Relaxed structures: Sc2Fe3Al

Films of Sc2Fe3Al with (10-10) faces were cut to different thicknesses. Each has the bulk's composition, and bare surfaces. Indices refer to the conventional cell of the ordered crystal (P63/mmc). The in-plane lattice was held at the bulk's, and all atoms relaxed.

The (10-10) surface of Sc2Fe3Al (P63/mmc), 4.3 Å film, spin-polarized, relaxed in PBEsol:
12
Lattice="4.9487 0 0 0 7.9853 0 0 0 15.9879" pbc="T T F"
Fe 2.474 1.996 6.415
Sc 0 0.256 6.487
Sc 0 3.736 6.487
Fe 1.102 5.989 7.815
Fe 3.847 5.989 7.815
Al 2.474 0 7.994
Al 2.474 3.993 7.994
Fe 1.102 1.996 8.173
Fe 3.847 1.996 8.173
Sc 0 4.249 9.501
Sc 0 7.729 9.501
Fe 2.474 5.989 9.573

The (10-10) surface of Sc2Fe3Al (P63/mmc), 4.3 Å film, spin-polarized, relaxed in r2SCAN:
12
Lattice="5.0742 0 0 0 8.2309 0 0 0 15.9879" pbc="T T F"
Fe 2.537 2.058 6.41
Sc 0 0.305 6.497
Sc 0 3.81 6.497
Fe 1.152 6.173 7.748
Fe 3.923 6.173 7.748
Al 2.537 0 7.994
Al 2.537 4.115 7.994
Fe 1.152 2.058 8.24
Fe 3.923 2.058 8.24
Sc 0 4.421 9.49
Sc 0 7.925 9.49
Fe 2.537 6.173 9.578

The (10-10) surface of Sc2Fe3Al (P63/mmc), 8.6 Å film, spin-polarized, relaxed in PBEsol:
24
Lattice="4.9487 0 0 0 7.9853 0 0 0 20.2734" pbc="T T F"
Sc 0 0.403 6.511
Sc 0 3.589 6.511
Fe 2.474 1.996 6.642
Fe 1.103 5.989 7.469
Fe 3.846 5.989 7.469
Al 2.474 4.026 7.97
Al 2.474 7.952 7.97
Fe 1.166 1.996 8.632
Fe 3.782 1.996 8.632
Sc 0 4.509 9.445
Sc 0 7.469 9.445
Fe 2.474 5.989 9.546
Fe 0 1.996 10.728
Sc 2.474 0.516 10.829
Sc 2.474 3.477 10.829
Fe 1.308 5.989 11.641
Fe 3.641 5.989 11.641
Al 0 0.033 12.304
Al 0 3.959 12.304
Fe 1.372 1.996 12.804
Fe 3.577 1.996 12.804
Fe 0 5.989 13.631
Sc 2.474 4.396 13.763
Sc 2.474 7.582 13.763

The (10-10) surface of Sc2Fe3Al (P63/mmc), 8.6 Å film, spin-polarized, relaxed in r2SCAN (doubtful):
24
Lattice="5.0742 0 0 0 8.2309 0 0 0 20.2734" pbc="T T F"
Sc 0 0.423 6.477
Fe 2.537 2.058 6.535
Sc 0 3.692 6.477
Fe 1.196 6.173 7.371
Fe 3.878 6.173 7.371
Al 2.537 4.128 7.938
Al 2.537 8.218 7.938
Fe 1.202 2.058 8.574
Fe 3.873 2.058 8.574
Sc 0 4.637 9.414
Sc 0 7.709 9.414
Fe 2.537 6.173 9.516
Fe 0 2.058 10.758
Sc 2.537 0.521 10.86
Sc 2.537 3.594 10.86
Fe 1.336 6.173 11.699
Fe 3.739 6.173 11.699
Al 0 0.013 12.335
Al 0 4.102 12.335
Fe 1.341 2.058 12.903
Fe 3.733 2.058 12.903
Fe 0 6.173 13.739
Sc 2.537 4.539 13.797
Sc 2.537 7.808 13.797

The (10-10) surface of Sc2Fe3Al (P63/mmc), 12.9 Å film, spin-polarized, relaxed in PBEsol:
36
Lattice="4.9487 0 0 0 7.9853 0 0 0 24.5589" pbc="T T F"
Sc 0 0.411 6.518
Sc 0 3.582 6.518
Fe 2.474 1.996 6.657
Fe 1.103 5.989 7.444
Fe 3.846 5.989 7.444
Al 2.474 4.028 7.975
Al 2.474 7.95 7.975
Fe 1.176 1.996 8.656
Fe 3.773 1.996 8.656
Sc 0 4.505 9.44
Sc 0 7.473 9.44
Fe 2.474 5.989 9.524
Fe 0 1.996 10.741
Sc 2.474 0.536 10.847
Sc 2.474 3.456 10.847
Fe 1.297 5.989 11.561
Fe 3.651 5.989 11.561
Al 0 0 12.279
Al 0 3.993 12.279
Fe 1.297 1.996 12.998
Fe 3.651 1.996 12.998
Sc 2.474 4.529 13.712
Sc 2.474 7.449 13.712
Fe 0 5.989 13.818
Fe 2.474 1.996 15.034
Sc 0 0.512 15.119
Sc 0 3.481 15.119
Fe 1.176 5.989 15.903
Fe 3.773 5.989 15.903
Al 2.474 0.035 16.584
Al 2.474 3.958 16.584
Fe 1.103 1.996 17.115
Fe 3.846 1.996 17.115
Fe 2.474 5.989 17.902
Sc 0 4.403 18.041
Sc 0 7.575 18.041

The (10-10) surface of Sc2Fe3Al (P63/mmc), 12.9 Å film, spin-polarized, relaxed in r2SCAN (doubtful):
36
Lattice="5.0742 0 0 0 8.2309 0 0 0 24.5589" pbc="T T F"
Sc 0 0.436 6.42
Sc 0 3.679 6.42
Fe 2.537 2.058 6.5
Fe 1.192 6.173 7.304
Fe 3.882 6.173 7.304
Al 2.537 4.127 7.883
Al 2.537 8.22 7.883
Fe 1.198 2.058 8.555
Fe 3.876 2.058 8.555
Sc 0 4.63 9.36
Fe 2.537 6.173 9.428
Sc 0 7.716 9.36
Fe 0 2.058 10.722
Sc 2.537 0.536 10.818
Sc 2.537 3.579 10.818
Fe 1.322 6.173 11.551
Fe 3.752 6.173 11.551
Al 0 0 12.279
Al 0 4.115 12.279
Fe 1.322 2.058 13.008
Fe 3.752 2.058 13.008
Sc 2.537 4.652 13.741
Sc 2.537 7.695 13.741
Fe 0 6.173 13.837
Fe 2.537 2.058 15.131
Sc 0 0.515 15.199
Sc 0 3.601 15.199
Fe 1.198 6.173 16.004
Fe 3.876 6.173 16.004
Al 2.537 0.011 16.676
Al 2.537 4.104 16.676
Fe 1.192 2.058 17.255
Fe 3.882 2.058 17.255
Sc 0 4.552 18.139
Fe 2.537 6.173 18.059
Sc 0 7.795 18.139
